Relaxed structures: Ga3PAsSb

In Ga3PAsSb, one Sb atom in 4 was replaced by Se, Sn or Te. All runs used one cell of 24 atoms, in which the atoms and the lattice relaxed.

Ga3PAsSb (P3m1), relaxed in PBE (VASP):
{"group": "P3m1", "cell": {"a": 4.124, "c": 10.101}, "sites": [["As", "1b", "1/3", "2/3", 0.0734], ["Ga", "1a", 0, 0, 0.9933], ["Ga", "1b", "1/3", "2/3", 0.318], ["Ga", "1c", "2/3", "1/3", 0.6875], ["P", "1a", 0, 0, 0.7565], ["Sb", "1c", "2/3", "1/3", 0.4213]]}

Se substituting for Sb in Ga3PAsSb (P3m1), 1 in 4, relaxed in PBE (VASP):
{"group": "P3m1", "cell": {"a": 8.233, "c": 10.078}, "sites": [["As", "1b", "1/3", "2/3", 0.9325], ["As", "3d", 0.33, 0.165, 0.9254], ["Ga", "1a", 0, 0, 0.3115], ["Ga", "1b", "1/3", "2/3", 0.6873], ["Ga", "1c", "2/3", "1/3", 0.0005], ["Ga", "3d", 0.1657, 0.3314, 0.0089], ["Ga", "3d", 0.332, 0.166, 0.6798], ["Ga", "3d", 0.5008, 0.0017, 0.3111], ["P", "1c", "2/3", "1/3", 0.2394], ["P", "3d", 0.1664, 0.3329, 0.2467], ["Sb", "3d", 0.0044, 0.5022, 0.5773], ["Se", "1a", 0, 0, 0.5811]]}

Sn substituting for Sb in Ga3PAsSb (P3m1), 1 in 4, spin-polarized, relaxed in PBE (VASP):
{"group": "P3m1", "cell": {"a": 8.191, "c": 10.217}, "sites": [["As", "1b", "1/3", "2/3", 0.9223], ["As", "3d", 0.3345, 0.1672, 0.9279], ["Ga", "1a", 0, 0, 0.3136], ["Ga", "1b", "1/3", "2/3", 0.68], ["Ga", "1c", "2/3", "1/3", 0.0102], ["Ga", "3d", 0.0011, 0.5005, 0.3126], ["Ga", "3d", 0.1676, 0.3353, 0.0067], ["Ga", "3d", 0.3282, 0.1641, 0.6869], ["P", "1c", "2/3", "1/3", 0.2439], ["P", "3d", 0.1669, 0.3338, 0.2406], ["Sb", "3d", 0.5015, 0.003, 0.5778], ["Sn", "1a", 0, 0, 0.5722]]}

Te substituting for Sb in Ga3PAsSb (P3m1), 1 in 4, relaxed in PBE (VASP):
{"group": "P3m1", "cell": {"a": 8.286, "c": 10.148}, "sites": [["As", "1b", "1/3", "2/3", 0.9302], ["As", "3d", 0.3321, 0.1661, 0.9289], ["Ga", "1a", 0, 0, 0.301], ["Ga", "1b", "1/3", "2/3", 0.6864], ["Ga", "1c", "2/3", "1/3", 0.0053], ["Ga", "3d", 0.1669, 0.3337, 0.0068], ["Ga", "3d", 0.3451, 0.1726, 0.6853], ["Ga", "3d", 0.5009, 0.0017, 0.3105], ["P", "1c", "2/3", "1/3", 0.2418], ["P", "3d", 0.1672, 0.3345, 0.2436], ["Sb", "3d", 0.0047, 0.5023, 0.577], ["Te", "1a", 0, 0, 0.5792]]}
